Relaxed structures from a DFT study of Na on Si's site in Si3N4 (P31c)

They can include metastable forms and reference structures, such as a clean host or a free molecule. Learned potentials proposed many of the starting structures, and made any amorphous part.

A periodic cell (N48NaSi35, charge +3), relaxed in r2SCAN:
84
Lattice="3.8763 -6.7139 5.6197 -7.7525 0 5.6197 -3.8763 -6.7139 -5.6197" pbc="T T T"
N -3.901 -6.737 -3.965
N -2.658 -8.838 -2.603
N -6.356 -6.662 -2.608
N -2.643 -4.567 -2.61
Si -3.761 -8.292 -1.462
N -1.695 -11.189 -1.344
N -5.053 -9.337 -1.293
N -1.067 -6.424 -1.318
N -8.797 -6.339 -1.268
N -1.194 -2.624 -1.308
N -3.907 -6.658 -1.154
Si -5.575 -6.05 -1.186
Si -2.545 -5.563 -1.175
Si -0.812 -10.409 -0.137
Si -6.224 -9.592 -0.005
Si -0.352 -7.262 0.001
Si -7.968 -7.237 -0.019
Si -5.263 -3.274 -0.007
Si -2.312 -2.892 0.002
N -6.311 -6.712 0.21
N -2.648 -4.582 0.211
N -1.164 -10.798 1.511
N -5.559 -9.029 1.491
N -8.803 -6.993 1.497
N -5.036 -4.168 1.489
N -1.715 -2.308 1.531
Si -10.304 -7.828 1.583
Si -5.448 -7.316 1.623
N -1.238 -7.082 1.563
Si -3.526 -5.055 1.631
Si -1.679 -0.576 1.625
Si 0.281 -11.772 1.695
N -2.602 -7.773 1.673
N -3.745 -6.798 1.691
N -3.92 -11.164 2.426
N -7.749 -4.507 2.454
N -0.029 -4.477 2.479
Si -2.389 -10.464 2.69
Si -4.13 -12.851 2.791
Si -5.272 -10.15 2.764
Si -7.961 -6.192 2.778
Si -0.347 -6.135 2.823
Si -6.176 -3.849 2.779
Si 1.548 -3.839 2.777
Si -9.053 -3.456 2.78
Si -1.39 -3.46 2.773
Na -0.04 -8.952 2.935
N -2.654 -8.696 2.882
N -6.555 -11.299 2.997
N 1.293 -6.777 3.001
N -6.316 -6.712 2.996
N -2.642 -4.607 3.025
N -6.585 -2.161 2.982
N -1.737 -11.026 4.254
N -5.029 -9.322 4.292
N -5.599 -4.4 4.327
Si -6.49 -12.332 4.374
Si -3.565 -8.348 4.392
N -1.09 -6.42 4.36
Si 2.178 -6.228 4.399
Si -5.569 -6.129 4.45
Si -7.459 -1.728 4.421
N -3.936 -6.684 4.472
Si -2.613 -5.582 4.46
N -0.02 -8.954 5.301
N -7.813 -8.918 5.254
N -3.899 -2.211 5.276
Si -6.17 -9.503 5.56
Si -0.27 -7.257 5.642
Si -5.246 -3.265 5.587
N -6.838 -11.208 5.72
N -2.651 -8.809 5.79
N -6.441 -6.745 5.837
N 1.383 -6.742 5.823
N -2.703 -4.558 5.824
N -6.536 -2.12 5.814
N -5.617 -9.035 7.135
N -5.072 -4.082 7.125
Si -2.607 -7.832 7.236
Si -5.558 -7.276 7.232
N -1.072 -7.013 7.161
Si -3.608 -5.005 7.231
N -3.934 -6.707 7.254
N -3.92 -6.745 10.042

A periodic cell (N48NaSi35, charge -2, atomic moments summing to 0.7 μB), relaxed in r2SCAN:
84
Lattice="3.8763 -6.7139 5.6197 -7.7525 0 5.6197 -3.8763 -6.7139 -5.6197" pbc="T T T"
N -3.9 -6.71 -3.973
N -2.68 -8.804 -2.603
N -6.352 -6.697 -2.597
N -2.658 -4.59 -2.59
N -1.608 -11.114 -1.302
N -5.129 -9.259 -1.319
N -8.81 -6.41 -1.29
N -1.041 -6.388 -1.286
N -5.582 -4.436 -1.272
N -1.189 -2.614 -1.293
Si -5.525 -6.149 -1.159
Si -3.568 -8.454 -1.107
N -3.896 -6.721 -1.123
Si -2.575 -5.607 -1.146
Si -1.453 -9.947 0.026
Si -6.219 -9.6 -0.028
Si -8.011 -7.27 -0.015
Si -5.301 -3.245 -0.037
Si -2.342 -2.878 -0.015
Si -0.269 -7.229 0.062
N -2.776 -9.018 0.177
N -6.38 -6.756 0.2
N -2.703 -4.55 0.199
N -5.655 -9.042 1.522
N -8.811 -7.004 1.514
N -0.897 -6.89 1.527
N -5.038 -3.986 1.519
N -1.729 -2.295 1.506
Si 0.285 -11.724 1.63
N -1.173 -10.816 1.556
Si -10.337 -7.831 1.638
Si -5.532 -7.31 1.623
N -3.995 -6.633 1.626
Si -3.594 -4.999 1.625
Si -1.657 -0.564 1.633
N -3.924 -11.211 2.482
N -7.762 -4.473 2.476
N 0.011 -4.378 2.549
Si -0.22 -6.07 2.748
Si -4.117 -12.881 2.805
Si -2.381 -10.504 2.811
Si -5.241 -10.136 2.797
Na -0.276 -8.794 2.793
Si -7.997 -6.168 2.809
Si -6.19 -3.801 2.784
Si 1.59 -3.768 2.845
Si -9.108 -3.453 2.795
Si -1.38 -3.399 2.81
N -6.524 -11.313 3.008
N -6.372 -6.708 3.008
N 1.433 -6.662 3.024
N -2.651 -4.566 3.001
N -6.579 -2.121 3.029
N -2.603 -8.914 3.147
N -5.087 -9.313 4.331
N -1.001 -6.345 4.336
N -5.598 -4.398 4.319
Si -6.457 -12.288 4.44
Si -3.553 -8.434 4.38
N -3.881 -6.705 4.367
Si -5.514 -6.146 4.404
Si 2.253 -6.105 4.435
Si -2.561 -5.592 4.393
Si -7.466 -1.695 4.449
N -0.036 -8.921 5.246
N -3.928 -2.241 5.288
N -7.803 -8.937 5.351
Si -6.234 -9.578 5.599
Si -0.236 -7.218 5.604
Si -5.266 -3.28 5.608
N -6.552 -11.287 5.834
N -6.295 -6.763 5.773
N 1.416 -6.716 5.822
N -2.705 -4.582 5.798
N -6.544 -2.117 5.83
N -2.698 -8.81 5.859
N -1.039 -7.034 7.147
N -5.053 -4.074 7.146
N -5.628 -9.015 7.171
Si -5.531 -7.258 7.229
N -3.89 -6.699 7.243
Si -3.58 -4.997 7.239
Si -2.585 -7.829 7.255
N -3.881 -6.714 10.079

A periodic cell (N48NaSi35, atomic moments summing to 0.7 μB), relaxed in r2SCAN:
84
Lattice="3.8763 -6.7139 5.6197 -7.7525 0 5.6197 -3.8763 -6.7139 -5.6197" pbc="T T T"
N -3.899 -6.711 -3.957
N -2.689 -8.812 -2.589
N -6.35 -6.664 -2.597
N -2.661 -4.577 -2.583
N -1.677 -11.108 -1.292
N -5.077 -9.293 -1.285
N -8.813 -6.402 -1.298
N -1.059 -6.403 -1.294
N -5.591 -4.395 -1.287
N -1.193 -2.608 -1.291
Si -5.538 -6.129 -1.151
Si -3.571 -8.415 -1.12
N -3.901 -6.701 -1.074
Si -2.574 -5.586 -1.139
Si -1.386 -9.974 0.005
Si -6.223 -9.598 -0.02
Si -8.019 -7.263 -0.019
Si -0.255 -7.259 0
Si -5.275 -3.243 -0.017
Si -2.328 -2.872 0
N -2.728 -8.978 0.224
N -6.387 -6.733 0.206
N -2.697 -4.549 0.219
N -1.152 -10.817 1.536
N -5.642 -9.028 1.521
N -8.819 -7.005 1.512
N -0.881 -6.993 1.517
N -5.044 -3.993 1.524
N -1.727 -2.287 1.525
Si 0.313 -11.739 1.63
Si -10.339 -7.834 1.638
Si -5.56 -7.296 1.63
Si -3.597 -4.977 1.641
Si -1.656 -0.557 1.639
N -3.986 -6.64 1.68
N -3.931 -11.192 2.456
N -7.767 -4.475 2.474
N -0.005 -4.41 2.512
Si -4.128 -12.876 2.799
Si -2.363 -10.576 2.763
Si -5.276 -10.147 2.784
Na -0.145 -8.864 2.837
Si -8.011 -6.165 2.798
Si -0.243 -6.093 2.769
Si -6.201 -3.796 2.788
Si 1.569 -3.779 2.82
Si -9.099 -3.447 2.799
Si -1.37 -3.402 2.809
N -6.543 -11.313 3.009
N -6.388 -6.709 3.017
N 1.407 -6.677 3.023
N -2.646 -4.56 3.011
N -6.596 -2.117 3.012
N -2.515 -8.915 3.179
N -5.069 -9.321 4.315
N -3.898 -6.697 4.338
N -1.025 -6.365 4.329
N -5.601 -4.387 4.318
Si -6.462 -12.295 4.436
Si -3.596 -8.401 4.413
Si -5.537 -6.123 4.402
Si 2.231 -6.116 4.44
Si -2.57 -5.578 4.403
Si -7.472 -1.687 4.445
N -7.782 -8.952 5.295
N -0.027 -8.922 5.257
N -3.92 -2.233 5.282
Si -6.212 -9.594 5.596
Si -0.24 -7.221 5.61
Si -5.265 -3.269 5.604
N -6.545 -11.291 5.831
N -2.681 -8.802 5.822
N -6.317 -6.748 5.78
N 1.405 -6.71 5.831
N -2.707 -4.58 5.805
N -6.544 -2.11 5.827
N -1.048 -7.024 7.142
N -5.06 -4.071 7.143
N -5.627 -9.017 7.16
Si -2.59 -7.819 7.247
Si -5.539 -7.261 7.23
N -3.904 -6.699 7.224
Si -3.594 -4.998 7.236
N -3.898 -6.704 10.073

A periodic cell (N48NaSi35, atomic moments summing to 2.1 μB), relaxed in r2SCAN:
84
Lattice="3.8763 -6.7139 5.6197 -7.7525 0 5.6197 -3.8763 -6.7139 -5.6197" pbc="T T T"
N -3.899 -6.71 -3.959
N -2.689 -8.812 -2.593
N -6.35 -6.662 -2.599
N -2.661 -4.577 -2.584
N -1.679 -11.108 -1.293
N -5.079 -9.294 -1.287
N -8.812 -6.4 -1.298
N -1.057 -6.403 -1.294
N -5.59 -4.396 -1.286
N -1.193 -2.609 -1.291
Si -5.537 -6.13 -1.152
Si -3.575 -8.415 -1.128
N -3.899 -6.702 -1.075
Si -2.572 -5.586 -1.141
Si -1.385 -9.973 0.003
Si -6.224 -9.599 -0.021
Si -8.018 -7.262 -0.019
Si -0.253 -7.254 0.005
Si -5.275 -3.244 -0.015
Si -2.328 -2.873 0
N -2.736 -8.984 0.218
N -6.386 -6.733 0.205
N -2.698 -4.55 0.218
N -1.153 -10.816 1.536
N -5.642 -9.029 1.52
N -8.819 -7.004 1.511
N -0.89 -6.992 1.516
N -5.044 -3.998 1.524
N -1.727 -2.286 1.525
Si 0.312 -11.738 1.63
Si -10.339 -7.833 1.635
Si -5.56 -7.298 1.629
Si -3.595 -4.981 1.642
Si -1.656 -0.557 1.637
N -3.985 -6.645 1.696
N -3.93 -11.19 2.456
N -7.765 -4.474 2.474
N -0.006 -4.412 2.51
Si -4.128 -12.875 2.799
Si -2.362 -10.576 2.765
Si -5.276 -10.145 2.784
Na -0.143 -8.862 2.837
Si -8.01 -6.165 2.797
Si -0.245 -6.096 2.763
Si -6.2 -3.796 2.788
Si 1.567 -3.78 2.818
Si -9.098 -3.447 2.798
Si -1.371 -3.404 2.807
N -6.543 -11.311 3.01
N -6.386 -6.707 3.017
N 1.406 -6.677 3.022
N -2.648 -4.56 3.012
N -6.594 -2.117 3.014
N -2.51 -8.916 3.191
N -5.07 -9.32 4.315
N -3.896 -6.698 4.342
N -1.023 -6.365 4.328
N -5.6 -4.387 4.318
Si -6.462 -12.295 4.436
Si -3.596 -8.402 4.42
Si -5.536 -6.123 4.403
Si 2.23 -6.116 4.439
Si -2.568 -5.579 4.403
Si -7.472 -1.687 4.445
N -7.783 -8.948 5.296
N -0.027 -8.923 5.259
N -3.92 -2.233 5.28
Si -6.214 -9.592 5.596
Si -0.24 -7.221 5.609
Si -5.265 -3.269 5.604
N -6.547 -11.289 5.829
N -2.682 -8.805 5.828
N -6.314 -6.748 5.78
N 1.405 -6.71 5.831
N -2.706 -4.58 5.805
N -6.544 -2.109 5.826
N -1.047 -7.024 7.142
N -5.06 -4.071 7.142
N -5.626 -9.017 7.16
Si -2.589 -7.819 7.25
Si -5.539 -7.26 7.23
N -3.903 -6.699 7.225
Si -3.594 -4.998 7.236
N -3.899 -6.704 10.073

A periodic cell (N48NaSi35, charge +2, atomic moments summing to 0.7 μB), relaxed in r2SCAN:
84
Lattice="3.8763 -6.7139 5.6197 -7.7525 0 5.6197 -3.8763 -6.7139 -5.6197" pbc="T T T"
N -3.903 -6.691 -3.999
N -2.692 -8.872 -2.686
N -6.339 -6.681 -2.612
N -2.703 -4.561 -2.634
N -1.738 -11.151 -1.38
N -5.564 -4.362 -1.367
N -4.992 -9.376 -1.269
N -8.785 -6.385 -1.283
N -1.064 -6.403 -1.325
N -1.19 -2.629 -1.329
Si -3.463 -8.515 -1.168
Si -5.491 -6.144 -1.199
Si -2.586 -5.588 -1.214
N -3.847 -6.772 -1.11
Si -1.53 -9.936 -0.157
Si -6.18 -9.613 -0.027
Si -7.955 -7.254 -0.023
Si -0.349 -7.268 -0.023
Si -5.25 -3.29 -0.027
Si -2.295 -2.893 -0.013
N -6.281 -6.732 0.214
N -2.658 -4.584 0.185
N -1.229 -10.715 1.442
N -5.54 -9.048 1.498
N -8.786 -7.026 1.496
N -5.035 -4.166 1.486
N -1.705 -2.306 1.516
Si 0.254 -11.705 1.568
Si -10.33 -7.821 1.582
Si -5.475 -7.347 1.638
N -1.251 -7.092 1.605
Si -3.505 -4.997 1.624
Si -1.649 -0.574 1.621
N -3.698 -6.811 1.728
N -2.579 -7.651 1.904
N -7.763 -4.506 2.444
N -0.041 -4.492 2.413
N -3.915 -11.164 2.475
Si -2.366 -10.505 2.711
Si 1.542 -3.841 2.709
Si -4.113 -12.87 2.806
Si -5.283 -10.162 2.789
Si -7.973 -6.193 2.763
Si -0.313 -6.122 2.837
Si -6.193 -3.846 2.769
Si -9.094 -3.471 2.756
Si -1.346 -3.42 2.795
Na -0.018 -8.959 2.921
N -2.683 -8.681 2.916
N -6.548 -11.319 2.999
N 1.314 -6.761 3.009
N -6.316 -6.702 2.997
N -2.627 -4.593 3.025
N -6.58 -2.159 2.965
N -5.085 -9.307 4.306
N -5.6 -4.391 4.31
Si -6.468 -12.315 4.421
Si -3.632 -8.363 4.439
N -3.943 -6.679 4.449
N -1.081 -6.421 4.356
Si 2.202 -6.161 4.412
Si -7.461 -1.711 4.402
Si -5.583 -6.114 4.458
Si -2.602 -5.576 4.458
N -0.014 -8.953 5.291
N -7.869 -8.933 5.279
N -3.865 -2.228 5.271
Si -6.264 -9.596 5.568
Si -0.247 -7.252 5.638
Si -5.234 -3.253 5.568
N -6.593 -11.28 5.785
N -2.652 -8.827 5.782
N -6.456 -6.721 5.845
N 1.395 -6.728 5.821
N -2.683 -4.577 5.83
N -6.517 -2.098 5.779
N -5.656 -9.032 7.124
N -5.064 -4.112 7.08
Si -2.595 -7.833 7.228
Si -5.563 -7.287 7.23
N -1.059 -7.014 7.153
N -3.932 -6.723 7.228
Si -3.599 -5.017 7.232
N -3.913 -6.726 10.025

A periodic cell (N48NaSi35, charge -3), relaxed in r2SCAN:
84
Lattice="3.8763 -6.7139 5.6197 -7.7525 0 5.6197 -3.8763 -6.7139 -5.6197" pbc="T T T"
N -3.845 -6.716 -4.003
N -2.687 -8.846 -2.611
N -6.337 -6.717 -2.57
N -2.59 -4.588 -2.608
N -1.599 -11.261 -1.458
N -5.007 -9.337 -1.278
N -8.772 -6.389 -1.262
N -1.016 -6.356 -1.27
N -1.132 -2.637 -1.281
N -3.882 -6.651 -1.218
Si -5.5 -6.107 -1.164
Si -2.546 -5.564 -1.186
N -5.648 -4.381 -1.165
Si -3.512 -8.372 -1.14
Si -6.162 -9.579 -0.005
Si -0.215 -7.327 -0.026
Si -7.954 -7.246 0.006
Si -5.229 -3.251 0.04
Si -2.283 -2.884 -0.001
N -6.305 -6.74 0.227
N -2.663 -4.561 0.221
Na -3.005 -10.941 0.263
N -2.762 -8.717 0.251
N -8.749 -7.033 1.543
N -1.027 -6.999 1.521
N -1.667 -2.297 1.526
Si 0.265 -11.68 1.633
N -5.588 -9.018 1.554
Si -10.302 -7.836 1.647
Si -2.545 -7.847 1.607
N -5 -4.051 1.564
Si -1.602 -0.539 1.64
N -1.18 -10.941 1.723
Si -5.479 -7.276 1.661
N -3.873 -6.669 1.707
Si -3.541 -4.999 1.656
N -3.852 -11.168 2.506
N -7.721 -4.468 2.485
N 0.035 -4.483 2.474
Si -4.085 -12.855 2.833
Si -5.212 -10.143 2.834
Si -7.965 -6.157 2.83
Si -0.192 -6.182 2.78
Si -6.162 -3.814 2.813
Si 1.638 -3.824 2.841
Si -9.091 -3.436 2.772
Si -1.293 -3.434 2.802
Si -2.239 -10.502 2.866
N -6.466 -11.332 3.02
N 1.379 -6.863 3.032
N -6.308 -6.655 3.036
N -2.602 -4.574 3.032
N -6.52 -2.126 3.026
N -2.635 -8.811 3.061
N -5.534 -4.375 4.334
N -4.976 -9.363 4.355
N -0.998 -6.373 4.355
Si 2.274 -6.162 4.364
Si -2.543 -5.575 4.449
Si -6.458 -12.283 4.479
Si -3.55 -8.407 4.46
N -3.863 -6.695 4.482
Si -5.502 -6.115 4.482
Si -7.416 -1.712 4.452
N -7.628 -8.84 5.113
N 0.01 -8.948 5.318
N -3.852 -2.213 5.275
Si -6.259 -9.583 5.578
Si -0.202 -7.263 5.618
Si -5.197 -3.249 5.605
N 1.434 -6.721 5.825
N -2.641 -4.562 5.84
N -6.475 -2.107 5.826
N -6.509 -11.294 5.857
N -2.606 -8.781 5.859
N -6.325 -6.617 5.883
N -5.517 -9.033 7.114
N -4.994 -4.035 7.119
Si -5.519 -7.307 7.238
N -1.011 -6.996 7.16
Si -2.556 -7.8 7.277
N -3.879 -6.689 7.28
Si -3.563 -4.983 7.277
N -3.848 -6.753 10.064

A periodic cell (N96NaSi71, charge -3), relaxed in r2SCAN:
168
Lattice="0 13.4278 0 11.6288 6.7139 0 -3.8763 6.7139 -11.2395" pbc="T T T"
Si 2.522 23.592 -11.235
N 5.308 13.38 -11.055
N -2.7 8.86 -11.018
N 1.254 11.329 -11.015
N -2.449 13.576 -10.952
N 1.203 15.567 -11.027
N -2.615 17.991 -11.028
N 4.902 18.148 -10.969
N 1.423 20.125 -11.025
N 5.062 22.286 -11.023
N 2.719 9.365 -9.699
N -1.673 11.13 -9.728
N 2.852 13.131 -9.711
N -1.143 16.064 -9.712
N 2.14 17.833 -9.69
N -1.017 19.819 -9.709
N 6.721 19.836 -9.712
N 6.064 24.55 -9.716
Si 1.32 12.319 -9.596
Si -1.639 12.867 -9.61
Si 6.133 12.881 -9.613
N 0.005 13.437 -9.58
N 7.781 13.389 -9.612
Si 0.318 15.135 -9.595
Si 8.038 15.122 -9.571
Si -2.552 19.002 -9.616
Si 5.167 19.014 -9.621
Si 2.25 19.57 -9.595
Si 4.18 21.857 -9.588
N 3.851 20.191 -9.525
N 6.597 15.838 -9.411
N 0.017 8.956 -8.756
N 3.855 15.671 -8.7
N 7.745 22.378 -8.749
Si -1.345 9.991 -8.467
Si -2.312 16.312 -8.456
Si 7.524 20.679 -8.452
Si -0.232 7.271 -8.432
Si 1.573 9.614 -8.432
Si 3.658 13.985 -8.425
Si 5.45 16.32 -8.383
Si 2.518 16.709 -8.421
Si 6.4 23.423 -8.442
N -2.557 8.791 -8.224
N 1.211 11.302 -8.209
N -2.46 13.443 -8.205
N 5.277 13.406 -8.199
N 1.233 15.547 -8.201
N -2.667 17.997 -8.223
N 5.075 18.024 -8.184
N 1.409 20.164 -8.206
N 5.117 22.277 -8.205
N -1.026 7.016 -6.891
N 2.178 9.03 -6.898
N -1.167 10.803 -6.917
N 6.591 10.811 -6.905
N 2.833 13.721 -6.895
N -1.694 15.741 -6.932
N 2.703 17.533 -6.884
N 6.72 20.451 -6.906
Si 2.238 7.291 -6.787
Si 0.299 11.728 -6.793
Si 8.057 11.743 -6.811
N -0.011 13.429 -6.778
N 7.736 13.442 -6.808
Si -1.643 14.007 -6.792
Si 6.097 14.018 -6.789
Si 9.07 14.547 -6.803
Si 1.309 14.552 -6.78
N 5.937 15.733 -6.778
Si 4.184 18.444 -6.783
N 3.869 20.15 -6.758
Si 5.189 21.266 -6.795
N 0.007 17.916 -5.97
N 3.866 11.184 -5.938
N 7.73 17.885 -5.922
Si -1.353 16.891 -5.68
Si -0.223 6.163 -5.616
Si 2.515 10.157 -5.625
Si 5.445 10.54 -5.628
Si 3.644 12.872 -5.619
Si 6.363 16.86 -5.582
Si 1.563 17.245 -5.614
Si 9.312 17.229 -5.646
Si 7.51 19.58 -5.631
N 1.417 6.699 -5.393
N 5.079 8.851 -5.409
N 1.235 11.316 -5.408
N 9.002 11.34 -5.44
N 5.291 13.376 -5.401
N 8.946 15.548 -5.412
N 1.199 15.558 -5.395
N 5.096 18.032 -5.381
N 9.159 20.101 -5.416
N -1.181 16.072 -4.191
N -1.029 6.394 -4.081
N 2.716 9.329 -4.105
N 6.054 11.102 -4.095
N 2.83 13.117 -4.089
N 6.597 16.056 -4.051
N 2.168 17.826 -4.078
N 9.978 17.78 -4.135
N 6.69 19.839 -4.113
Si 2.233 6.133 -3.963
N 3.861 6.713 -3.965
Si 4.188 8.41 -3.983
Si 1.291 12.31 -3.978
Si 9.059 12.284 -3.976
Si 6.113 12.837 -3.974
N -0.039 13.422 -3.975
N 7.743 13.42 -4
Si 0.258 15.141 -3.966
Si 8.058 15.12 -3.979
Si 5.177 19.024 -3.974
Si 9.967 19.509 -3.996
N 7.727 8.908 -3.196
N 3.878 15.664 -3.155
N 0.007 8.934 -3.145
Si 9.32 9.558 -2.868
Si 7.53 7.224 -2.825
Si -0.228 7.25 -2.791
Si 1.574 9.587 -2.827
Si 6.413 9.963 -2.825
Si 3.631 13.986 -2.809
Si 5.437 16.323 -2.797
Si 2.52 16.685 -2.805
Si 10.284 16.679 -2.828
N 1.43 6.757 -2.583
N 5.108 8.819 -2.598
N 1.208 11.27 -2.61
N 8.912 11.258 -2.622
N 5.277 13.45 -2.598
N 1.255 15.513 -2.615
N 8.994 15.544 -2.605
N 5.096 18.014 -2.588
N 9.075 19.916 -2.608
N 10.041 8.771 -1.642
N 2.787 4.021 -1.273
N 6.714 7.016 -1.284
Si 9.99 7.2 -1.273
N 2.215 9.038 -1.303
N 6.567 10.803 -1.312
N 2.832 13.745 -1.274
N 10.598 13.791 -1.267
N 6.03 15.752 -1.261
N 10.48 17.483 -1.286
Si 4.189 5 -1.164
N 3.872 6.706 -1.157
Si 5.187 7.833 -1.172
Si 0.327 11.685 -1.17
N 0.01 13.354 -1.175
N 7.727 13.461 -1.234
Si 6.115 14.013 -1.178
Si 1.261 14.556 -1.155
Si 9.055 14.551 -1.17
Si 2.242 7.305 -1.142
Si 8.062 11.725 -1.148
N 0.21 4.676 -0.543
N 3.884 11.197 -0.327
N 7.747 17.903 -0.318
Na 10.302 10.031 -0.053
Si 1.529 3.852 -0.042
Si 7.54 6.168 -0.009
Si 2.55 10.149 -0.016
Si 5.461 10.544 -0.01
Si 3.656 12.885 -0.01
Si 11.434 12.878 -0.018
Si 9.323 17.255 -0.005

A periodic cell (N96NaSi71, charge -1), relaxed in r2SCAN:
168
Lattice="0 13.4278 0 11.6288 6.7139 0 -3.8763 6.7139 -11.2395" pbc="T T T"
Si -2.198 10.553 -11.216
Si 2.524 23.581 -11.238
N -2.725 8.933 -11.054
N -2.403 13.086 -11.11
N 5.337 18.351 -11.121
N 1.261 11.325 -11.024
N 5.293 13.427 -11.05
N 1.221 15.559 -11.022
Na 4.687 15.963 -10.993
N -2.62 18.006 -11.032
N 1.398 20.104 -11.025
N 5.056 22.282 -11.034
N 2.713 9.342 -9.705
N -1.578 11.058 -9.67
N 2.853 13.123 -9.714
N -1.167 16.02 -9.725
N 2.21 17.817 -9.713
N -1.03 19.818 -9.715
N 6.648 19.877 -9.661
N 6.06 24.555 -9.719
Si 1.323 12.303 -9.598
Si -1.613 12.773 -9.576
Si 6.129 12.883 -9.619
N -0.003 13.422 -9.599
N 7.761 13.442 -9.63
Si 0.313 15.118 -9.602
Si 7.978 15.2 -9.615
N 6.557 16.001 -9.558
Si -2.577 19.028 -9.62
Si 2.219 19.561 -9.597
N 3.827 20.159 -9.565
Si 4.177 21.847 -9.598
Si 5.145 19.042 -9.53
N 7.741 22.381 -8.761
N 0.026 8.92 -8.728
N 3.873 15.66 -8.728
Si -2.318 16.317 -8.455
Si 7.527 20.693 -8.453
Si -0.234 7.241 -8.43
Si 1.578 9.601 -8.424
Si -1.328 9.933 -8.409
Si 3.658 13.963 -8.421
Si 5.492 16.308 -8.37
Si 2.523 16.692 -8.413
Si 6.39 23.421 -8.443
N -2.604 8.793 -8.237
N 1.217 11.288 -8.209
N -2.459 13.438 -8.241
N 5.286 13.419 -8.204
N 1.236 15.536 -8.214
N -2.682 18.003 -8.237
N 5.025 17.992 -8.195
N 1.404 20.13 -8.202
N 5.111 22.262 -8.215
N -1.043 7 -6.902
N 2.19 9.018 -6.895
N -1.155 10.784 -6.894
N 6.584 10.799 -6.903
N 2.839 13.716 -6.897
N -1.698 15.733 -6.933
N 2.699 17.514 -6.886
N 6.729 20.455 -6.904
Si 2.238 7.283 -6.793
Si 0.31 11.712 -6.787
Si 8.052 11.726 -6.814
N -0.008 13.415 -6.795
N 7.732 13.423 -6.803
Si -1.639 13.999 -6.806
Si 6.102 13.999 -6.782
Si 1.31 14.538 -6.79
Si 9.053 14.537 -6.816
N 5.983 15.726 -6.799
Si 4.164 18.436 -6.768
N 3.87 20.142 -6.774
Si 5.192 21.264 -6.79
N -0.002 17.897 -5.961
N 3.871 11.173 -5.916
N 7.737 17.889 -5.926
Si -1.358 16.866 -5.659
Si -0.23 6.151 -5.632
Si 2.521 10.138 -5.61
Si 5.451 10.534 -5.612
Si 3.642 12.861 -5.614
Si 6.379 16.863 -5.588
Si 1.555 17.233 -5.617
Si 9.316 17.229 -5.634
Si 7.523 19.585 -5.632
N 1.414 6.683 -5.412
N 5.08 8.846 -5.4
N 1.243 11.3 -5.403
N 8.995 11.315 -5.444
N 5.287 13.375 -5.399
N 1.204 15.546 -5.41
N 8.944 15.545 -5.423
N 5.108 18.033 -5.393
N 9.173 20.097 -5.427
N -1.164 16.047 -4.155
N -1.038 6.395 -4.106
N 2.706 9.312 -4.078
N 6.07 11.105 -4.073
N 2.83 13.109 -4.086
N 6.589 16.046 -4.068
N 2.185 17.819 -4.094
N 9.967 17.794 -4.122
N 6.71 19.844 -4.107
Si 2.237 6.125 -3.993
N 3.866 6.713 -3.97
Si 4.192 8.414 -3.971
Si 1.302 12.287 -3.973
Si 9.057 12.293 -4.015
Si 6.111 12.84 -3.973
N -0.014 13.411 -3.982
N 7.741 13.423 -3.995
Si 0.288 15.123 -3.986
Si 8.052 15.124 -3.999
Si 5.191 19.028 -3.981
Si 9.987 19.525 -3.999
N 7.768 8.925 -3.17
N 3.885 15.655 -3.16
N -0.023 8.915 -3.103
Si -0.255 7.226 -2.798
Si 7.554 7.241 -2.83
Si 1.553 9.557 -2.801
Si 9.369 9.57 -2.814
Si 6.453 9.966 -2.816
Si 3.626 13.979 -2.814
Si 5.443 16.317 -2.809
Si 2.537 16.681 -2.825
Si 10.271 16.695 -2.82
N 1.4 6.714 -2.618
N 5.129 8.845 -2.588
N 1.208 11.251 -2.596
N 8.947 11.281 -2.646
N 5.266 13.432 -2.592
N 1.255 15.534 -2.624
N 8.959 15.581 -2.616
N 5.114 18.009 -2.602
N 9.133 20.012 -2.61
N 10.014 8.923 -1.446
N 2.805 4.028 -1.287
N 6.739 7.038 -1.28
Si 10.017 7.289 -1.255
N 2.158 8.961 -1.255
N 10.476 13.707 -1.323
N 2.824 13.755 -1.273
N 6.026 15.744 -1.266
N 10.472 17.504 -1.282
Si 4.222 5.005 -1.182
N 3.895 6.707 -1.19
Si 2.236 7.21 -1.2
Si 5.198 7.836 -1.18
N 6.687 10.757 -1.23
Si 0.32 11.707 -1.173
Si 8.127 11.781 -1.214
N 0.014 13.392 -1.18
N 7.691 13.46 -1.217
Si 6.075 14.01 -1.174
Si 1.266 14.585 -1.169
Si 8.991 14.591 -1.21
N 0.616 5.182 -0.253
N 3.877 11.173 -0.335
N 7.75 17.897 -0.324
Si 7.541 6.152 -0.014
Si 2.523 10.126 -0.014
Si 5.453 10.538 -0.006
Si 10.714 12.564 -0.047
Si 3.629 12.871 -0.015
Si 9.324 17.253 -0.006
